Crystal record: Cd2WMoN4 (P-6m2)

This crystal was built from Zn2WMoN4 (P-6m2) by replacing Zn by Cd.

The geometry is from r2SCAN (VASP, 520 eV cutoff) under symmetry constraints. Single-point runs followed with RPA@r2SCAN (VASP). Values from the machine-learned potential SevenNet-0 follow a separate relaxation.

Computing times, on virtual CPUs of a shared Intel Xeon server
Method | k-points | One run
r2SCAN (VASP) | 15×15×4 | not given
r2SCAN (GPAW) | 15×15×4 | 3.7 min on 8 CPUs
rSCAN (VASP) | 15×15×4 | not given
SCAN+rVV10 (VASP) | 15×15×4 | not given
HSE06 (VASP) | 14×14×4 | not given
RPA@r2SCAN (VASP) | n/a | not given
SevenNet-0 | n/a | under 1 s on 1 CPU
PBEsol+DMFT (w2dynamics) | 20×20×4 | not given
One run is the wall time to compute the 8-atom cell from scratch, at fixed geometry with those k-points, plus any analysis of its bands, orbitals and charges, which differs between methods. HSE06 (VASP) takes its exact exchange from every second k-point along each axis. The RPA's time for a cell covers about twenty starts of its program, on the primitive cell and several k-meshes, which count as one run. DMFT's k-points and times are for primitive cells, which can have fewer atoms, and one run covers its bands and all the iterations of its loop.

The RPA's numerical error is about 5 meV per atom in a crystal with a clear gap and 15 in one without, or at times three times that, so it doesn't resolve smaller differences. The density of states is a broadened average over interpolated bands, and can be 20% or more from the value at the Fermi level itself.

data_Cd2WMoN4
_symmetry_space_group_name_H-M 'P-6m2'
_symmetry_Int_Tables_number 187
_cell_length_a 2.973
_cell_length_b 2.973
_cell_length_c 11.911
_cell_angle_alpha 90
_cell_angle_beta 90
_cell_angle_gamma 120
loop_
_atom_site_label
_atom_site_fract_x
_atom_site_fract_y
_atom_site_fract_z
N1 0.3333 0.6667 0.3952
N2 0.6667 0.3333 0.1053
Cd1 0 0 0.2511
Mo1 0.6667 0.3333 0.5
W1 0.3333 0.6667 0

Method | Formation energy (eV/atom) | Volume per atom (Å³) | Density of states at E_F (states/eV per atom)
r2SCAN | −0.192 | 11.39 | 0.10
RPA@r2SCAN | −0.075 | n/a | n/a
SevenNet-0 | 0.019 | 11.84 | n/a

It has no band gap in r2SCAN. It has none in HSE06 either. Local-orbital AM05 in the program SIESTA disagrees on the formation energy, giving −0.370 eV/atom. Dynamical mean-field theory (PBEsol+DMFT in w2dynamics; U = 3.7 eV and J = 0.53 eV on Mo d; a static U of 6 eV on N p) describes the paramagnet at 600 K. Such results depend on U and J, and some true Mott insulators stay metals. The paramagnet is a Fermi liquid. It has a mass enhancement of 1.0 and no large unscreened d moment.

At 0 K, SevenNet-0 finds it unstable, with imaginary vibration at the zone centre (down to 45i cm⁻¹).